Relaxed structures: Ga5AlP2As4

In Ga5AlP2As4, one Ga atom in 10 (site 4 of 5) was replaced by Si or Ge. All runs used one cell of 24 atoms, in which the atoms and the lattice relaxed.

Si substituting for Ga (site 4 of 5) in Ga5AlP2As4 (Pmm2), 1 in 10, relaxed in r2SCAN (VASP):
24
Lattice="-3.953 3.9822 0 3.953 3.9822 0 0 3.9822 -16.6171" pbc="T T T"
Ga 0 3.982 -16.588
P 0 5.981 -15.289
P 0 9.948 -15.289
Ga -1.977 5.973 -13.956
Ga 1.977 5.973 -13.956
As -1.986 7.964 -12.529
As 1.986 7.964 -12.529
Ga 0 3.982 -11.075
Ga 0 7.964 -11.118
As 0 5.997 -9.657
As 0 9.932 -9.657
Al -1.977 5.973 -8.241
Al 1.977 5.973 -8.241
As -1.931 3.982 -6.803
As 1.931 3.982 -6.803
Si 0 3.982 -5.392
Ga 0 7.964 -5.391
P 0 2.044 -4.176
P 0 5.921 -4.176
Ga -1.977 5.973 -2.837
Ga 1.977 5.973 -2.837
As -1.998 3.982 -1.43
As 1.998 3.982 -1.43
Ga 0 3.982 -0.007

Si substituting for Ga (site 4 of 5) in Ga5AlP2As4 (Pmm2), 1 in 10, relaxed in PBEsol (VASP):
24
Lattice="-3.9499 3.9819 0 3.9499 3.9819 0 0 3.9819 -16.5872" pbc="T T T"
Ga 0 3.982 -16.553
P 0 5.983 -15.265
P 0 9.945 -15.265
Ga -1.975 5.973 -13.937
Ga 1.975 5.973 -13.937
As -1.987 7.964 -12.512
As 1.987 7.964 -12.512
Ga 0 3.982 -11.057
Ga 0 7.964 -11.107
As 0 5.998 -9.648
As 0 9.929 -9.648
Al -1.975 5.973 -8.225
Al 1.975 5.973 -8.225
As -1.932 3.982 -6.783
As 1.932 3.982 -6.783
Si 0 3.982 -5.376
Ga 0 7.964 -5.371
P 0 2.042 -4.162
P 0 5.922 -4.162
Ga -1.975 5.973 -2.83
Ga 1.975 5.973 -2.83
As -1.998 3.982 -1.426
As 1.998 3.982 -1.426
Ga 0 3.982 -0.008

Ge substituting for Ga (site 4 of 5) in Ga5AlP2As4 (Pmm2), 1 in 10, relaxed in r2SCAN (VASP):
24
Lattice="-3.9638 3.9877 0 3.9638 3.9877 0 0 3.9877 -16.7462" pbc="T T T"
Ga 0 3.988 -16.715
Ga 0 7.975 -16.702
P 0 5.978 -15.39
P 0 9.973 -15.39
Ga -1.982 5.982 -14.058
Ga 1.982 5.982 -14.058
As -1.977 7.975 -12.635
As 1.977 7.975 -12.635
Ga 0 3.988 -11.214
Ga 0 7.975 -11.201
As 0 5.979 -9.771
As 0 9.972 -9.771
Al -1.982 5.982 -8.348
Al 1.982 5.982 -8.348
As -2.018 3.988 -6.925
As 2.018 3.988 -6.925
Ge 0 3.988 -5.462
Ga 0 7.975 -5.453
P 0 1.958 -4.141
P 0 6.018 -4.141
Ga -1.982 5.982 -2.809
Ga 1.982 5.982 -2.809
As -1.978 3.988 -1.398
As 1.978 3.988 -1.398

Ge substituting for Ga (site 4 of 5) in Ga5AlP2As4 (Pmm2), 1 in 10, relaxed in PBEsol (VASP):
24
Lattice="-3.965 3.9859 0 3.965 3.9859 0 0 3.9859 -16.6966" pbc="T T T"
Ga 0 3.986 -16.662
Ga 0 7.972 -16.66
P 0 5.979 -15.349
P 0 9.965 -15.349
Ga -1.982 5.979 -14.025
Ga 1.982 5.979 -14.025
As -1.981 7.972 -12.603
As 1.981 7.972 -12.603
Ga 0 3.986 -11.181
Ga 0 7.972 -11.176
As 0 5.979 -9.744
As 0 9.964 -9.744
Al -1.982 5.979 -8.318
Al 1.982 5.979 -8.318
As -2.015 3.986 -6.887
As 2.015 3.986 -6.887
Ge 0 3.986 -5.439
Ga 0 7.972 -5.424
P 0 1.968 -4.129
P 0 6.004 -4.129
Ga -1.982 5.979 -2.806
Ga 1.982 5.979 -2.806
As -1.983 3.986 -1.398
As 1.983 3.986 -1.398
